Crystal record: CdFeO2 (R-3m)

The starting structure is that of FeO (Fm-3m), with half of the Fe replaced by Cd in one ordered arrangement. Relaxed with PBE (Quantum ESPRESSO) in place of PBE (VASP), this cell has proportions that differ by 3%, so its geometry is uncertain.

How was it computed?
The geometry is from PBE (VASP, 520 eV cutoff) under symmetry constraints. Single-point runs followed with PBE+U (GPAW; U = 4.0 eV on Fe 3d) and r2SCAN (VASP). Values from the machine-learned potential MACE-MPA-0 follow a separate relaxation.

Computing times, on virtual CPUs of a shared server
Method | k-points | One run
PBE (VASP) | 14×14×14 | not given
PBE+U (GPAW) | 14×14×14 | 10 min on 4 CPUs
r2SCAN (VASP) | 14×14×14 | not given
MACE-MPA-0 | n/a | under 1 s on 1 CPU
One run is the wall time to compute the 4-atom cell from scratch, at fixed geometry with those k-points, plus any analysis of its bands, orbitals and charges, which differs between methods.

The density of states is a broadened average over interpolated bands, and can be 20% or more from the value at the Fermi level itself. PBE often misses the gap of magnetic compounds like this one. Bulk CdFeO2 was computed with parallel spins. At its relaxed geometry under PBE, the lower of two antiparallel starts ends about 25 meV per magnetic atom higher, and no other order was tried.

Where are the atoms?
The crystal is trigonal (R-3m). Its primitive cell in extended XYZ format, in Å:
4
Lattice="-3.1338 0 0 -1.5669 -2.7139 0 -1.5669 0.9046 5.5793" pbc="T T T"
O -3.134 -1.809 1.189
O -3.134 0 4.391
Fe 0 0 0
Cd -1.567 -0.905 2.79

What does the calculation predict?
Property | Method and value
Formation energy (eV/atom) | PBE gives −0.875
Bulk modulus (GPa) | MACE-MPA-0 gives 145
Density of states within 0.4 eV of E_F (states/eV per atom) | PBE gives 0.61, PBE+U gives 0.51, r2SCAN gives 0.54

In Quantum ESPRESSO, PBE gives a density of states within 0.4 eV of E_F of 0.56 states/eV per atom.

What is known of its stability?
At 0 K, MACE-MPA-0 finds no imaginary vibration in a supercell of 16 atoms.